Relaxed structures: Cd3SSeTe

Films of Cd3SSeTe with (100) faces were cut to different thicknesses. Each has the bulk's composition, and bare surfaces. Indices refer to the conventional cell of the ordered crystal (Imm2). On the tetragonal axes of the simpler crystal in which S and Se aren't told apart, (100) is of the type {100}. The in-plane lattice was held at the bulk's, and all atoms relaxed.

The (100) surface of Cd3SSeTe (Imm2), 4.4 Å film, relaxed in r2SCAN (VASP):
12
Lattice="4.398 0 0 0 18.4114 0 0 0 15.1775" pbc="T T F"
Te 0 8.197 5.539
Se 0 1.424 6.154
Cd 2.199 2.67 6.808
Cd 2.199 9.125 6.933
Cd 0 5.886 7.057
S 0 14.124 7.367
S 2.199 4.918 7.811
Cd 2.199 15.091 8.121
Cd 0 18.33 8.245
Cd 0 11.876 8.37
Se 2.199 10.629 9.023
Te 2.199 17.403 9.639

The (100) surface of Cd3SSeTe (Imm2), 4.4 Å film, relaxed in PBEsol (VASP):
12
Lattice="4.3561 0 0 0 18.2766 0 0 0 15.1775" pbc="T T F"
Te 0 8.133 5.544
Se 0 1.407 6.156
Cd 2.178 2.656 6.82
Cd 2.178 9.063 6.934
Cd 0 5.843 7.058
S 0 14.021 7.349
S 2.178 4.883 7.828
Cd 2.178 14.981 8.12
Cd 0 18.201 8.244
Cd 0 11.794 8.357
Se 2.178 10.545 9.022
Te 2.178 17.271 9.634

The (100) surface of Cd3SSeTe (Imm2), 6.5 Å film, relaxed in r2SCAN (VASP):
18
Lattice="4.398 0 0 0 18.4114 0 0 0 17.355" pbc="T T F"
Te 0 7.559 6.145
Se 0 1.754 6.36
S 0 13.748 6.458
Cd 2.199 9.012 6.905
Cd 2.199 14.879 6.874
Cd 2.199 2.996 6.956
Cd 0 0.43 8.677
S 2.199 4.836 8.677
Cd 0 6.263 8.677
Se 2.199 10.94 8.677
Cd 0 12.497 8.677
Te 2.199 17.035 8.677
Cd 2.199 2.996 10.399
Cd 2.199 9.012 10.45
Cd 2.199 14.879 10.481
S 0 13.748 10.897
Se 0 1.754 10.995
Te 0 7.559 11.21

The (100) surface of Cd3SSeTe (Imm2), 6.5 Å film, relaxed in PBEsol (VASP):
18
Lattice="4.3561 0 0 0 18.2766 0 0 0 17.355" pbc="T T F"
Te 0 7.501 6.165
Se 0 1.723 6.364
S 0 13.645 6.463
Cd 2.178 8.945 6.938
Cd 2.178 14.771 6.909
Cd 2.178 2.961 6.99
Cd 0 0.437 8.677
S 2.178 4.805 8.677
Cd 0 6.225 8.677
Se 2.178 10.877 8.677
Cd 0 12.426 8.677
Te 2.178 16.922 8.677
Cd 2.178 2.961 10.365
Cd 2.178 8.945 10.417
Cd 2.178 14.771 10.446
S 0 13.645 10.892
Se 0 1.723 10.991
Te 0 7.501 11.19

The (100) surface of Cd3SSeTe (Imm2), 8.7 Å film, relaxed in r2SCAN (VASP):
24
Lattice="4.398 0 0 0 18.4114 0 0 0 19.5325" pbc="T T F"
Se 0 1.954 6.205
Te 0 7.648 6.243
S 0 13.537 6.385
Cd 2.199 14.652 6.833
Cd 2.199 3.038 7.085
Cd 2.199 8.985 7.229
Cd 0 0.261 8.205
Te 2.199 16.926 8.454
Cd 0 6.18 8.628
Cd 0 12.387 8.627
S 2.199 4.796 8.867
Se 2.199 10.898 8.987
Se 0 1.693 10.546
S 0 14.002 10.666
Cd 2.199 3.182 10.905
Cd 2.199 15.386 10.905
Te 0 7.72 11.079
Cd 2.199 9.467 11.327
Cd 0 18.191 12.304
Cd 0 12.244 12.448
Cd 0 5.447 12.699
S 2.199 4.331 13.148
Se 2.199 11.159 13.327
Te 2.199 16.853 13.289

The (100) surface of Cd3SSeTe (Imm2), 8.7 Å film, relaxed in PBEsol (VASP):
24
Lattice="4.3561 0 0 0 18.2766 0 0 0 19.5325" pbc="T T F"
Se 0 1.927 6.216
Te 0 7.593 6.267
S 0 13.435 6.409
Cd 2.178 14.549 6.88
Cd 2.178 3.004 7.119
Cd 2.178 8.915 7.268
Cd 0 0.262 8.215
Te 2.178 16.807 8.479
Cd 0 6.14 8.634
Cd 0 12.304 8.64
S 2.178 4.765 8.87
Se 2.178 10.822 9.005
Se 0 1.684 10.527
S 0 13.903 10.663
Cd 2.178 3.166 10.892
Cd 2.178 15.278 10.898
Te 0 7.668 11.053
Cd 2.178 9.4 11.318
Cd 0 18.053 12.264
Cd 0 12.142 12.414
Cd 0 5.411 12.653
S 2.178 4.296 13.124
Se 2.178 11.066 13.317
Te 2.178 16.731 13.265
